Relaxed structures: In4Se3S

One point defect at a time was put into In4Se3S: Se vacancy (site 2 of 3); S-on-Se antisite (site 2 of 3). The perfect cell has 32 atoms. Its lattice was held, and the atoms relaxed.

A neutral Se vacancy (site 2 of 3) in In4Se3S (P3m1), 32-atom cell, relaxed in PBE+D3(BJ) (VASP):
{"group": "P3m1", "cell": {"a": 7.99, "c": 16.618}, "sites": [["In", "1a", 0, 0, 0.6682], ["In", "1a", 0, 0, 0.8359], ["In", "1b", "1/3", "2/3", 0.1651], ["In", "1b", "1/3", "2/3", 0.3326], ["In", "3d", 0.2961, 0.1481, 0.3342], ["In", "3d", 0.3268, 0.1634, 0.1629], ["In", "3d", 0.5002, 0.0004, 0.6654], ["In", "3d", 0.5002, 0.0004, 0.8337], ["S", "1a", 0, 0, 0.0899], ["S", "3d", 0.5, 0, 0.0979], ["Se", "1b", "1/3", "2/3", 0.5873], ["Se", "1b", "1/3", "2/3", 0.9122], ["Se", "3d", 0.3303, 0.1652, 0.5868], ["Se", "3d", 0.3348, 0.1674, 0.9129], ["Se", "3d", 0.5024, 0.0048, 0.4065]]}

A neutral S-on-Se antisite (site 2 of 3) in In4Se3S (P3m1), 32-atom cell, relaxed in PBE+D3(BJ) (VASP):
{"group": "P3m1", "cell": {"a": 7.99, "c": 16.618}, "sites": [["In", "1a", 0, 0, 0.6684], ["In", "1a", 0, 0, 0.836], ["In", "1b", "1/3", "2/3", 0.1614], ["In", "1b", "1/3", "2/3", 0.3294], ["In", "3d", 0.3297, 0.1648, 0.3303], ["In", "3d", 0.3326, 0.1663, 0.162], ["In", "3d", 0.5001, 0.0003, 0.8357], ["In", "3d", 0.5003, 0.0005, 0.668], ["S", "1a", 0, 0, 0.0942], ["S", "1a", 0, 0, 0.3988], ["S", "3d", 0.5003, 0.0005, 0.0948], ["Se", "1b", "1/3", "2/3", 0.5897], ["Se", "1b", "1/3", "2/3", 0.9141], ["Se", "3d", 0.0003, 0.5001, 0.4083], ["Se", "3d", 0.3327, 0.1663, 0.5892], ["Se", "3d", 0.3334, 0.1667, 0.9143]]}
